Triclinic BeZnPb2P2As2 from first principles

BeZnPb2P2As2 was built from BeGePAs (Cc) by replacing 50% of the Be by Zn in an ordered pattern, then replacing Ge by Pb.

How was it computed?
The geometry is from HSE06 (our DFT code, 420 eV cutoff). Single-point runs followed with mTASK (VASP). Values from r2SCAN (our DFT code) and the machine-learned potential PET-OMat-S follow a separate relaxation.

Computing times, on virtual CPUs of a shared AMD EPYC server
Method | k-points | One run
HSE06 (our DFT code) | 8×8×7 | 1.7 min on 12 CPUs
HSE06 (VASP) | 3×3×3 | not given
r2SCAN (our DFT code) | 8×8×7 | 3.8 min on 2 CPUs
r2SCAN+SOC (our DFT code) | 8×8×7 | 10 min on 6 CPUs
mTASK (VASP) | 8×8×7 | not given
PET-OMat-S | n/a | under 1 s on 1 CPU
One run is the wall time to compute the 8-atom cell from scratch, at fixed geometry with those k-points, plus any analysis of its bands, orbitals and charges, which differs between methods. Semilocal runs correct the energies, forces and stresses of HSE06 (VASP) for a coarse k-mesh, and a single run's time leaves them out.

Spin-orbit coupling is left out of the properties listed below, though the crystal holds Pb. The formation energy's elemental references include orthorhombic P. mTASK is a more strongly nonlocal form of the meta-GGA TASK, made for the gaps of low-dimensional materials.

What does the calculation predict?
Property | Method and value
Band gap (eV) | HSE06 gives 0.50, r2SCAN gives 0.12, mTASK gives 0.41
Formation energy (eV/atom) | HSE06 gives −0.077, r2SCAN gives −0.106, PET-OMat-S gives −0.024
Volume per atom (Å³) | HSE06 gives 23.53, r2SCAN gives 23.60, PET-OMat-S gives 24.20
Bulk modulus (GPa) | PET-OMat-S gives 55

What is known of its stability?
At 0 K, PET-OMat-S finds no imaginary vibration in a supercell of 64 atoms.

Where are the atoms?
The crystal is triclinic (P1). Its primitive cell in POSCAR format:
BeZnPb2P2As2
1.0
4.035 -4.0357 -0.0169
4.0365 4.0372 -0.0019
-4.0435 0.0098 5.7863
Zn Be P Pb As
1 1 2 2 2
Direct
0.8658 0.1373 0.9997
0.1354 0.8652 0.4998
0.8098 0.5301 0.2621
0.4867 0.7968 0.7372
0.6348 0.3908 0.5001
0.3908 0.6362 0.0002
0.0195 0.2005 0.739
0.2122 0.9982 0.2618